Orthorhombic YPb2NbO6 from first principles

YPb2NbO6 was derived from LaPb2NbO6 (Amm2; itself made from PbZrO3 by substitution) by replacing La by Y.

Method
PBEsol: plane-wave DFT (VASP), gave the structure
MACE-MPA-0: machine-learned potential, relaxed for itself

Computing times, on virtual CPUs of a shared server
Method | k-points | One run
PBEsol (VASP) | 3×5×5 | 2 min on 1 CPU
MACE-MPA-0 | n/a | under 1 s on 1 CPU
One run is the wall time to compute the 10-atom cell from scratch, at fixed geometry with those k-points, plus any analysis of its bands, orbitals and charges, which differs between methods.

Spin-orbit coupling is left out of the properties listed below, though the crystal holds Pb.

Structure
The crystal is orthorhombic (Amm2). Its primitive cell in POSCAR format:
YPb2NbO6
1.0
8.0343 0 0
0 3.0566 3.1423
0 -3.0566 3.1423
O Nb Y Pb
6 1 1 2
Direct
0 0.0593 0.5369
0 0.5369 0.0593
0.7729 0.5741 0.5741
0.5 0.0219 0.5879
0.5 0.5879 0.0219
0.2271 0.5741 0.5741
0 0.4766 0.4766
0.5 0.5068 0.5068
0.7301 0.9382 0.9382
0.2699 0.9382 0.9382

Y has 6 O at 2.15 to 2.30 Å; Nb has 4 O at 1.84 to 1.92 Å; Pb has 3 O at 2.31 to 2.42 Å.

Properties
Property | PBEsol | MACE-MPA-0
Band gap (eV) | 2.74 | n/a
Formation energy (eV/atom) | −2.355 | −2.389
Volume per atom (Å³) | 15.43 | 16.46
Bulk modulus (GPa) | n/a | 68
Harmonic-mean electron mass (m_e) | 0.436 | n/a
Harmonic-mean hole mass (m_e) | 0.68 | n/a

In PBEsol the gap is indirect; the valence edge is mainly O p and Pb s.

Stability
At 0 K, MACE-MPA-0 finds it unstable, with imaginary vibration in a supercell of 40 atoms (down to 62i cm⁻¹).